Computed properties of Pd3Cu7 (C2/m)

The starting structure is a calculated one from the Alexandria database (agm003291166).

Our DFT code relaxed the cell in r2SCAN, with our DFT code's soft PAW datasets, plane waves to 500 eV, Gaussian smearing of 0.1 eV. That geometry also served for the hybrid HSE06 (our DFT code). A copy was also relaxed with PBEsol (our DFT code) and the machine-learned potential MACE-MPA-0.

Computing times, on virtual CPUs of a shared AMD EPYC server
Method | k-points | One run
r2SCAN (our DFT code) | 9×9×6 | 2.6 min on 1 CPU
r2SCAN (VASP) | 9×9×6 | not given
PBEsol (our DFT code) | 9×9×6 | 90 s on 1 CPU
r2SCAN+SOC (our DFT code) | 9×9×6 | 2.4 min on 6 CPUs
HSE06 (our DFT code) | 9×9×6 | 50 s on 16 CPUs
HISS (our DFT code) | 9×9×6 | 58 s on 16 CPUs
MACE-MPA-0 | n/a | under 1 s on 1 CPU
One run is the wall time to compute the 10-atom cell from scratch, at fixed geometry with those k-points, plus any analysis of its bands, orbitals and charges, which differs between methods.

HSE06 tends to make a metal's bands too wide and its moments too large, so a GGA is often nearer to measurement. The density of states is a broadened average over interpolated bands, and can be 20% or more from the value at the Fermi level itself.

Property | Method and value
Formation energy (eV/atom) | r2SCAN gives −0.107, PBEsol gives −0.096, MACE-MPA-0 gives −0.109
Volume per atom (Å³) | r2SCAN gives 12.57, PBEsol gives 12.38, MACE-MPA-0 gives 13.11
Bulk modulus (GPa) | PBEsol gives 179, MACE-MPA-0 gives 142
Density of states at E_F (states/eV per atom) | r2SCAN gives 0.30, HSE06 gives 0.20, PBEsol gives 0.33
Shear modulus (GPa) | PBEsol gives 58, MACE-MPA-0 gives 53
Debye temperature from elasticity (K) | PBEsol gives 344, MACE-MPA-0 gives 333
Highest phonon at Γ (cm⁻¹) | PBEsol gives 252, MACE-MPA-0 gives 225

It has no band gap in r2SCAN. It has none in HSE06 or HISS either.

At 0 K, PBEsol finds no imaginary vibration at the zone centre.

Monoclinic, C2/m (No. 12), with a = 13.299 Å, b = 3.739 Å, c = 5.197 Å, β = 103.3°
Cu 2c (0, 0, 1/2), 4i (0.1997, 0, 0.101), 4i (0.4001, 0, 0.194), 4i (0.5981, 0, 0.305)
Pd 2a (0, 0, 0), 4i (0.1969, 0, 0.609)